Relaxed structures: HfMo3N4

Shear strain was applied to HfMo3N4 between [1-100] and [0001]. The strain is the decrease of the right angle between them, in hundredths of a radian. Only the atoms relaxed in the strained cells.

HfMo3N4 (P-3m1), +2.25% shear strain between [1-100] and [0001], relaxed in PBEsol (VASP):
{"group": "C2/m", "cell": {"a": 4.981, "b": 2.876, "c": 11.404, "beta": 91.29}, "sites": [["Hf", "2a", 0, 0, 0], ["Mo", "2c", 0, 0, 0.5], ["Mo", "4i", 0.0002, 0, 0.7455], ["N", "4i", 0.1664, 0.5, 0.3781], ["N", "4i", 0.1674, 0.5, 0.8677]]}

HfMo3N4 (P-3m1), +4.5% shear strain between [1-100] and [0001], relaxed in PBEsol (VASP):
{"group": "C2/m", "cell": {"a": 4.982, "b": 2.876, "c": 11.406, "beta": 92.58}, "sites": [["Hf", "2a", 0, 0, 0], ["Mo", "2c", 0, 0, 0.5], ["Mo", "4i", 0.0003, 0, 0.7454], ["N", "4i", 0.1658, 0.5, 0.3781], ["N", "4i", 0.1676, 0.5, 0.8676]]}

HfMo3N4 (P-3m1), +6.75% shear strain between [1-100] and [0001], relaxed in PBEsol (VASP):
{"group": "C2/m", "cell": {"a": 4.984, "b": 2.876, "c": 11.41, "beta": 93.87}, "sites": [["Hf", "2a", 0, 0, 0], ["Mo", "2c", 0, 0, 0.5], ["Mo", "4i", 0.0004, 0, 0.7454], ["N", "4i", 0.165, 0.5, 0.3782], ["N", "4i", 0.1672, 0.5, 0.8676]]}
